Relaxed structures: MgNi3O4

Biaxial strain was applied to MgNi3O4 in the (11-20) plane. Positive strain is tensile. Indices refer to the conventional cell of the ordered crystal (R-3m). On the cubic axes of the simpler crystal in which Ni and Mg aren't told apart, (11-20) is of the type {110}. The atoms and the rest of the lattice relaxed, so that the only stress is the imposed one.

MgNi3O4 (R-3m), -2.4% biaxial strain in the (11-20) plane, spin-polarized, relaxed in PBEsol (VASP):
{"group": "C2/m", "cell": {"a": 5.7, "b": 5.987, "c": 4.035, "beta": 90.18}, "sites": [["Mg", "2b", 0, 0.5, 0], ["Ni", "2a", 0, 0, 0], ["Ni", "4f", 0.25, 0.25, 0.5], ["O", "2c", 0, 0, 0.5], ["O", "2d", 0, 0.5, 0.5], ["O", "4e", 0.25, 0.25, 0]]}

MgNi3O4 (R-3m), -1.2% biaxial strain in the (11-20) plane, spin-polarized, relaxed in PBEsol (VASP):
{"group": "C2/m", "cell": {"a": 5.771, "b": 5.918, "c": 4.085, "beta": 90.18}, "sites": [["Mg", "2b", 0, 0.5, 0], ["Ni", "2a", 0, 0, 0], ["Ni", "4f", 0.25, 0.25, 0.5], ["O", "2c", 0, 0, 0.5], ["O", "2d", 0, 0.5, 0.5], ["O", "4e", 0.25, 0.25, 0]]}

MgNi3O4 (R-3m), +1.2% biaxial strain in the (11-20) plane, spin-polarized, relaxed in PBEsol (VASP):
{"group": "C2/m", "cell": {"a": 5.911, "b": 5.793, "c": 4.184, "beta": 90.18}, "sites": [["Mg", "2b", 0, 0.5, 0], ["Ni", "2a", 0, 0, 0], ["Ni", "4f", 0.25, 0.25, 0.5], ["O", "2c", 0, 0, 0.5], ["O", "2d", 0, 0.5, 0.5], ["O", "4e", 0.25, 0.25, 0]]}

MgNi3O4 (R-3m), +2.4% biaxial strain in the (11-20) plane, spin-polarized, relaxed in PBEsol (VASP):
{"group": "C2/m", "cell": {"a": 5.981, "b": 5.735, "c": 4.234, "beta": 90.18}, "sites": [["Mg", "2b", 0, 0.5, 0], ["Ni", "2a", 0, 0, 0], ["Ni", "4f", 0.25, 0.25, 0.5], ["O", "2c", 0, 0, 0.5], ["O", "2d", 0, 0.5, 0.5], ["O", "4e", 0.25, 0.25, 0]]}

MgNi3O4 (R-3m), +2.4% biaxial strain in the (11-20) plane, other dimensions held, spin-polarized, relaxed in PBEsol (VASP):
{"group": "C2/m", "cell": {"a": 5.981, "b": 5.854, "c": 4.234, "beta": 90.18}, "sites": [["Mg", "2b", 0, 0.5, 0], ["Ni", "2a", 0, 0, 0], ["Ni", "4f", 0.25, 0.25, 0.5], ["O", "2c", 0, 0, 0.5], ["O", "2d", 0, 0.5, 0.5], ["O", "4e", 0.25, 0.25, 0]]}
